Relaxed structures: GaBP2

Biaxial strain was applied to GaBP2 in the (0001) plane. Positive strain is tensile. The atoms and the rest of the lattice relaxed, so that the only stress is the imposed one.

GaBP2 (P3m1), -1.6% biaxial strain in the (0001) plane, relaxed in PBEsol (VASP):
{"group": "P3m1", "cell": {"a": 3.432, "c": 5.933}, "sites": [["B", "1a", 0, 0, 0.5037], ["Ga", "1c", "2/3", "1/3", 0.009], ["P", "1a", 0, 0, 0.8359], ["P", "1c", "2/3", "1/3", 0.4014]]}

GaBP2 (P3m1), -0.8% biaxial strain in the (0001) plane, relaxed in PBEsol (VASP):
{"group": "P3m1", "cell": {"a": 3.46, "c": 5.92}, "sites": [["B", "1a", 0, 0, 0.5038], ["Ga", "1c", "2/3", "1/3", 0.0078], ["P", "1a", 0, 0, 0.837], ["P", "1c", "2/3", "1/3", 0.4014]]}

GaBP2 (P3m1), +0.8% biaxial strain in the (0001) plane, relaxed in PBEsol (VASP):
{"group": "P3m1", "cell": {"a": 3.516, "c": 5.895}, "sites": [["B", "1a", 0, 0, 0.504], ["Ga", "1c", "2/3", "1/3", 0.0054], ["P", "1a", 0, 0, 0.8392], ["P", "1c", "2/3", "1/3", 0.4014]]}

GaBP2 (P3m1), +1.6% biaxial strain in the (0001) plane, relaxed in PBEsol (VASP):
{"group": "P3m1", "cell": {"a": 3.544, "c": 5.883}, "sites": [["B", "1a", 0, 0, 0.5042], ["Ga", "1c", "2/3", "1/3", 0.0042], ["P", "1a", 0, 0, 0.8402], ["P", "1c", "2/3", "1/3", 0.4014]]}

GaBP2 (P3m1), +1.6% biaxial strain in the (0001) plane, other dimensions held, relaxed in PBEsol (VASP):
{"group": "P3m1", "cell": {"a": 3.544, "c": 5.907}, "sites": [["B", "1a", 0, 0, 0.5045], ["Ga", "1c", "2/3", "1/3", 0.0043], ["P", "1a", 0, 0, 0.8399], ["P", "1c", "2/3", "1/3", 0.4013]]}
